Relaxed structures: Mo2SSe2Te

Biaxial strain was applied to Mo2SSe2Te in the (0001) plane. Positive strain is tensile. Indices refer to the conventional cell of the ordered crystal (R3m). The atoms and the rest of the lattice relaxed, so that the only stress is the imposed one.

Mo2SSe2Te (R3m), relaxed in r2SCAN+D3(BJ):
{"group": "R3m", "cell": {"a": 3.325, "c": 39.13}, "sites": [["Mo", "3a", 0, 0, 0.1658], ["Mo", "3a", 0, 0, 0.6637], ["S", "3a", 0, 0, 0.7944], ["Se", "3a", 0, 0, 0.2887], ["Se", "3a", 0, 0, 0.875], ["Te", "3a", 0, 0, 0.3788]]}

Mo2SSe2Te (R3m), relaxed in r2SCAN+D3(BJ)-ATM:
{"group": "R3m", "cell": {"a": 3.329, "c": 39.563}, "sites": [["Mo", "3a", 0, 0, 0.3362], ["Mo", "3a", 0, 0, 0.8342], ["S", "3a", 0, 0, 0.2052], ["Se", "3a", 0, 0, 0.1255], ["Se", "3a", 0, 0, 0.7108], ["Te", "3a", 0, 0, 0.6217]]}

Mo2SSe2Te (R3m), -2.4% biaxial strain in the (0001) plane, relaxed in r2SCAN+D3(BJ):
{"group": "R3m", "cell": {"a": 3.245, "c": 39.693}, "sites": [["Mo", "3a", 0, 0, 0.3363], ["Mo", "3a", 0, 0, 0.8343], ["S", "3a", 0, 0, 0.2057], ["Se", "3a", 0, 0, 0.125], ["Se", "3a", 0, 0, 0.7114], ["Te", "3a", 0, 0, 0.621]]}

Mo2SSe2Te (R3m), -2.4% biaxial strain in the (0001) plane, relaxed in rVV10:
{"group": "R3m", "cell": {"a": 3.301, "c": 40.018}, "sites": [["Mo", "3a", 0, 0, 0.3362], ["Mo", "3a", 0, 0, 0.8344], ["S", "3a", 0, 0, 0.206], ["Se", "3a", 0, 0, 0.1247], ["Se", "3a", 0, 0, 0.7118], ["Te", "3a", 0, 0, 0.6206]]}

Mo2SSe2Te (R3m), -2.4% biaxial strain in the (0001) plane, relaxed in r2SCAN+D3(BJ)-ATM:
{"group": "R3m", "cell": {"a": 3.25, "c": 40.158}, "sites": [["Mo", "3a", 0, 0, 0.1657], ["Mo", "3a", 0, 0, 0.6638], ["S", "3a", 0, 0, 0.7947], ["Se", "3a", 0, 0, 0.2892], ["Se", "3a", 0, 0, 0.8745], ["Te", "3a", 0, 0, 0.3785]]}

Mo2SSe2Te (R3m), -1.2% biaxial strain in the (0001) plane, relaxed in r2SCAN+D3(BJ):
{"group": "R3m", "cell": {"a": 3.285, "c": 39.411}, "sites": [["Mo", "3a", 0, 0, 0.3363], ["Mo", "3a", 0, 0, 0.8342], ["S", "3a", 0, 0, 0.2057], ["Se", "3a", 0, 0, 0.125], ["Se", "3a", 0, 0, 0.7113], ["Te", "3a", 0, 0, 0.6211]]}

Mo2SSe2Te (R3m), -1.2% biaxial strain in the (0001) plane, relaxed in rVV10:
{"group": "R3m", "cell": {"a": 3.341, "c": 39.686}, "sites": [["Mo", "3a", 0, 0, 0.3363], ["Mo", "3a", 0, 0, 0.8343], ["S", "3a", 0, 0, 0.206], ["Se", "3a", 0, 0, 0.1246], ["Se", "3a", 0, 0, 0.7118], ["Te", "3a", 0, 0, 0.6207]]}

Mo2SSe2Te (R3m), -1.2% biaxial strain in the (0001) plane, relaxed in r2SCAN+D3(BJ)-ATM:
{"group": "R3m", "cell": {"a": 3.29, "c": 39.852}, "sites": [["Mo", "3a", 0, 0, 0.1658], ["Mo", "3a", 0, 0, 0.6638], ["S", "3a", 0, 0, 0.7947], ["Se", "3a", 0, 0, 0.2892], ["Se", "3a", 0, 0, 0.8745], ["Te", "3a", 0, 0, 0.3784]]}

Mo2SSe2Te (R3m), +1.2% biaxial strain in the (0001) plane, relaxed in r2SCAN+D3(BJ):
{"group": "R3m", "cell": {"a": 3.365, "c": 38.852}, "sites": [["Mo", "3a", 0, 0, 0.3363], ["Mo", "3a", 0, 0, 0.8342], ["S", "3a", 0, 0, 0.2056], ["Se", "3a", 0, 0, 0.125], ["Se", "3a", 0, 0, 0.7112], ["Te", "3a", 0, 0, 0.6213]]}

Mo2SSe2Te (R3m), +1.2% biaxial strain in the (0001) plane, relaxed in rVV10:
{"group": "R3m", "cell": {"a": 3.422, "c": 39.052}, "sites": [["Mo", "3a", 0, 0, 0.1657], ["Mo", "3a", 0, 0, 0.6637], ["S", "3a", 0, 0, 0.794], ["Se", "3a", 0, 0, 0.2882], ["Se", "3a", 0, 0, 0.8755], ["Te", "3a", 0, 0, 0.3792]]}

Mo2SSe2Te (R3m), +1.2% biaxial strain in the (0001) plane, relaxed in r2SCAN+D3(BJ)-ATM:
{"group": "R3m", "cell": {"a": 3.37, "c": 39.261}, "sites": [["Mo", "3a", 0, 0, 0.1658], ["Mo", "3a", 0, 0, 0.6638], ["S", "3a", 0, 0, 0.7948], ["Se", "3a", 0, 0, 0.2893], ["Se", "3a", 0, 0, 0.8745], ["Te", "3a", 0, 0, 0.3782]]}

Mo2SSe2Te (R3m), +2.4% biaxial strain in the (0001) plane, relaxed in r2SCAN+D3(BJ):
{"group": "R3m", "cell": {"a": 3.404, "c": 38.574}, "sites": [["Mo", "3a", 0, 0, 0.3363], ["Mo", "3a", 0, 0, 0.8342], ["S", "3a", 0, 0, 0.2056], ["Se", "3a", 0, 0, 0.125], ["Se", "3a", 0, 0, 0.7112], ["Te", "3a", 0, 0, 0.6214]]}

Mo2SSe2Te (R3m), +2.4% biaxial strain in the (0001) plane, relaxed in rVV10:
{"group": "R3m", "cell": {"a": 3.463, "c": 38.733}, "sites": [["Mo", "3a", 0, 0, 0.1657], ["Mo", "3a", 0, 0, 0.6637], ["S", "3a", 0, 0, 0.794], ["Se", "3a", 0, 0, 0.2883], ["Se", "3a", 0, 0, 0.8755], ["Te", "3a", 0, 0, 0.3792]]}

Mo2SSe2Te (R3m), +2.4% biaxial strain in the (0001) plane, relaxed in r2SCAN+D3(BJ)-ATM:
{"group": "R3m", "cell": {"a": 3.41, "c": 38.967}, "sites": [["Mo", "3a", 0, 0, 0.3362], ["Mo", "3a", 0, 0, 0.8342], ["S", "3a", 0, 0, 0.2052], ["Se", "3a", 0, 0, 0.1255], ["Se", "3a", 0, 0, 0.7107], ["Te", "3a", 0, 0, 0.6219]]}

Mo2SSe2Te (R3m), +2.4% biaxial strain in the (0001) plane, other dimensions held, relaxed in r2SCAN+D3(BJ):
{"group": "R3m", "cell": {"a": 3.404, "c": 39.134}, "sites": [["Mo", "3a", 0, 0, 0.3363], ["Mo", "3a", 0, 0, 0.8342], ["S", "3a", 0, 0, 0.205], ["Se", "3a", 0, 0, 0.1256], ["Se", "3a", 0, 0, 0.7106], ["Te", "3a", 0, 0, 0.622]]}

Mo2SSe2Te (R3m), +2.4% biaxial strain in the (0001) plane, other dimensions held, relaxed in rVV10:
{"group": "R3m", "cell": {"a": 3.463, "c": 39.369}, "sites": [["Mo", "3a", 0, 0, 0.1657], ["Mo", "3a", 0, 0, 0.6637], ["S", "3a", 0, 0, 0.7946], ["Se", "3a", 0, 0, 0.2889], ["Se", "3a", 0, 0, 0.8749], ["Te", "3a", 0, 0, 0.3785]]}

Mo2SSe2Te (R3m), +2.4% biaxial strain in the (0001) plane, other dimensions held, relaxed in r2SCAN+D3(BJ)-ATM:
{"group": "R3m", "cell": {"a": 3.41, "c": 39.565}, "sites": [["Mo", "3a", 0, 0, 0.3362], ["Mo", "3a", 0, 0, 0.8342], ["S", "3a", 0, 0, 0.2046], ["Se", "3a", 0, 0, 0.126], ["Se", "3a", 0, 0, 0.7101], ["Te", "3a", 0, 0, 0.6225]]}
